Relaxed structures: RuNiGa2

Shear strain was applied to RuNiGa2 between [100] and [001]. The strain is the decrease of the right angle between them, in hundredths of a radian. Only the atoms relaxed in the strained cells.

RuNiGa2 (P4/mmm), +1.5% shear strain between [100] and [001], relaxed in LDA (GPAW):
{"group": "P2/m", "cell": {"a": 2.971, "b": 2.971, "c": 5.606, "beta": 90.86}, "sites": [["Ga", "2m", 0.0025, 0, 0.7551], ["Ni", "1e", 0.5, 0.5, 0], ["Ru", "1h", 0.5, 0.5, 0.5]]}

RuNiGa2 (P4/mmm), +3% shear strain between [100] and [001], relaxed in LDA (GPAW):
{"group": "P2/m", "cell": {"a": 2.971, "b": 2.971, "c": 5.607, "beta": 91.72}, "sites": [["Ga", "2m", 0.0051, 0, 0.7551], ["Ni", "1e", 0.5, 0.5, 0], ["Ru", "1h", 0.5, 0.5, 0.5]]}

RuNiGa2 (P4/mmm), +4.5% shear strain between [100] and [001], relaxed in LDA (GPAW):
{"group": "P2/m", "cell": {"a": 2.972, "b": 2.971, "c": 5.608, "beta": 92.58}, "sites": [["Ga", "2m", 0.0077, 0, 0.755], ["Ni", "1e", 0.5, 0.5, 0], ["Ru", "1h", 0.5, 0.5, 0.5]]}
